Orthorhombic TaMo3Pt2Co2 from first principles

TaMo3Pt2Co2 was modelled from Mo2RhCo (Pmmm) by replacing 25% of the Mo by Ta in an ordered pattern, then replacing Rh by Pt.

Method
We optimised the atoms and lattice with plane-wave r2SCAN in our DFT code, keeping the symmetry. For comparison we relaxed it with the hybrid HSE06 (our DFT code), PBEsol (our DFT code) and the machine-learned potential PET-OMat-S.

Computing times, on virtual CPUs of a shared AMD EPYC server
Method | k-points | One run
r2SCAN (our DFT code) | 8×8×8 | 1.7 min on 1 CPU
r2SCAN (VASP) | 8×8×8 | not given
PBEsol (our DFT code) | 8×8×8 | 73 s on 1 CPU
rMS-RPBEl (VASP) | 8×8×8 | not given
r2SCAN+rVV10 (our DFT code) | 8×8×8 | 87 s on 1 CPU
HSE06 (our DFT code) | 7×7×7 | 75 s on 6 CPUs
HSE12s (our DFT code) | 7×7×7 | 2.4 min on 6 CPUs
PET-OMat-S | n/a | under 1 s on 1 CPU
One run is the wall time to compute the 8-atom cell from scratch, at fixed geometry with those k-points, plus any analysis of its bands, orbitals and charges, which differs between methods.

The properties listed below are for a state with no moment on Co. HSE06 tends to make a metal's bands too wide and its moments too large, so a GGA is often nearer to measurement. The density of states is a broadened average over interpolated bands, and can be 20% or more from the value at the Fermi level itself. A review of the runs doubts the density of states from HSE06 (our DFT code) and HSE12s (our DFT code), as the k-mesh, or the interpolation on it, may be too coarse.

Structure
data_TaMo3Pt2Co2
_symmetry_space_group_name_H-M 'Fmm2'
_symmetry_Int_Tables_number 42
_cell_length_a 5.407
_cell_length_b 7.802
_cell_length_c 10.815
_cell_angle_alpha 90
_cell_angle_beta 90
_cell_angle_gamma 90
loop_
_atom_site_label
_atom_site_fract_x
_atom_site_fract_y
_atom_site_fract_z
Co1 0.25 0.25 0.0026
Ta1 0 0 0.8815
Mo1 0 0 0.3817
Mo2 0 0 0.6113
Mo3 0 0 0.1224
Pt1 0.25 0.25 0.2489

Properties
Formation energy (eV/atom): r2SCAN gives −0.155, HSE06 gives −0.053, PBEsol gives −0.232, PET-OMat-S gives −0.204
Volume per atom (Å³): r2SCAN gives 14.26, HSE06 gives 14.09, PBEsol gives 14.04, PET-OMat-S gives 14.50
Bulk modulus (GPa): PET-OMat-S gives 233
Density of states at E_F (states/eV per atom): r2SCAN gives 0.55, HSE06 gives 0.32, PBEsol gives 0.69

It has no band gap in r2SCAN, and the states at the Fermi level are mainly Mo d and Co d. It has none in HSE06 or HSE12s either.

Stability
At 0 K, PET-OMat-S finds no imaginary vibration in a supercell of 64 atoms.